Crystal record: ZrWN (P31m)

ZrWN was built from TiWN (P31m; itself made from Nb2N by substitution) by replacing Ti by Zr.

Our DFT code relaxed the cell in r2SCAN, with our DFT code's soft PAW datasets, plane waves to 500 eV, Gaussian smearing of 0.1 eV. A copy was also relaxed with PBEsol (our DFT code).

Computing times, on virtual CPUs of a shared AMD EPYC server
Method | k-points | One run
r2SCAN (our DFT code) | 7×7×7 | 65 s on 1 CPU
PBEsol (our DFT code) | 7×7×7 | 34 s on 1 CPU
MN15-L (VASP) | 7×7×7 | not given
r2SCAN+rVV10 (our DFT code) | 7×7×7 | 44 s on 1 CPU
HSE06 (our DFT code) | 7×7×7 | 78 s on 6 CPUs
HSEsol (our DFT code) | 7×7×7 | 74 s on 6 CPUs
One run is the wall time to compute the 9-atom cell from scratch, at fixed geometry with those k-points, plus any analysis of its bands, orbitals and charges, which differs between methods.

The resistivity is only the part that phonons cause in a perfect, ordered crystal, by the Boltzmann equation with harmonic phonons and no thermal expansion. In tests, half of 74 compounds measured 1.1 to 2 times r2SCAN's value, or 1.2 to 2.1 times PBEsol's, in part from their defects. A quarter measured more, carbides often several times as much, and a few about a third less than was computed. Spin-orbit coupling is left out, and can matter with W: in tests with Ta, W, Re, Ir and Pt, leaving it out put the resistivity 4 to 36% low. The mean over directions is the inverse of the mean conductivity, and is near a polycrystal's value.

data_ZrWN
_symmetry_space_group_name_H-M 'P31m'
_symmetry_Int_Tables_number 157
_cell_length_a 5.316
_cell_length_b 5.316
_cell_length_c 5.054
_cell_angle_alpha 90
_cell_angle_beta 90
_cell_angle_gamma 120
loop_
_atom_site_label
_atom_site_fract_x
_atom_site_fract_y
_atom_site_fract_z
N1 0.3333 0.6667 0.4767
N2 0 0 0.0349
Zr1 0 0.3326 0.7538
W1 0 0.6692 0.2501

At 0 K, r2SCAN finds no imaginary vibration in a supercell of 108 atoms.

Method | Formation energy (eV/atom) | Volume per atom (Å³) | Resistivity from phonons at 300 K (mean over directions), in μΩ cm | Bulk modulus (GPa)
r2SCAN | −0.830 | 13.74 | 38.2 | n/a
PBEsol | −0.895 | 13.48 | 32.5 | 267

It has no band gap in r2SCAN, and the states at the Fermi level are mainly W d and Zr d. It has none in HSE06 or HSEsol either. The machine-learned potential MACE-MPA-0 disagrees on the bulk modulus, giving 182 GPa.